Relaxed structures: V3Al

The amount of Nb in V3Al was varied, by putting it in place of one Al atom in cells of 32 and 16 atoms. In each cell the atoms and the lattice relaxed.

Nb substituting for Al in V3Al (Pm-3n), 12.5% Nb, relaxed in r2SCAN:
{"group": "Im-3", "cell": {"a": 9.587}, "sites": [["Al", "6b", 0, 0, 0.5], ["Al", "8c", 0.25, 0.25, 0.25], ["Nb", "2a", 0, 0, 0], ["V", "24g", 0, 0.126, 0.2539], ["V", "24g", 0, 0.3771, 0.249]]}

Nb substituting for Al in V3Al (Pm-3n), 12.5% Nb, relaxed in PBEsol:
{"group": "Im-3", "cell": {"a": 9.524}, "sites": [["Al", "6b", 0, 0, 0.5], ["Al", "8c", 0.25, 0.25, 0.25], ["Nb", "2a", 0, 0, 0], ["V", "24g", 0, 0.1259, 0.2532], ["V", "24g", 0, 0.3772, 0.2491]]}

Nb substituting for Al in V3Al (Pm-3n), 12.5% Nb, relaxed in HSE06:
{"group": "Im-3", "cell": {"a": 9.54}, "sites": [["Al", "6b", 0, 0, 0.5], ["Al", "8c", 0.25, 0.25, 0.25], ["Nb", "2a", 0, 0, 0], ["V", "24g", 0, 0.1256, 0.2561], ["V", "24g", 0, 0.3763, 0.2483]]}

Nb substituting for Al in V3Al (Pm-3n), 25% Nb, relaxed in r2SCAN:
{"group": "Fm-3", "cell": {"a": 9.609}, "sites": [["Al", "4b", 0, 0, 0.5], ["Al", "8c", 0.25, 0.25, 0.25], ["Nb", "4a", 0, 0, 0], ["V", "48h", 0, 0.1248, 0.2544]]}

Nb substituting for Al in V3Al (Pm-3n), 25% Nb, relaxed in PBEsol:
{"group": "Fm-3", "cell": {"a": 9.544}, "sites": [["Al", "4b", 0, 0, 0.5], ["Al", "8c", 0.25, 0.25, 0.25], ["Nb", "4a", 0, 0, 0], ["V", "48h", 0, 0.1249, 0.254]]}

Nb substituting for Al in V3Al (Pm-3n), 25% Nb, relaxed in HSE06:
{"group": "Fm-3", "cell": {"a": 9.562}, "sites": [["Al", "4b", 0, 0, 0.5], ["Al", "8c", 0.25, 0.25, 0.25], ["Nb", "4a", 0, 0, 0], ["V", "48h", 0, 0.1247, 0.2557]]}
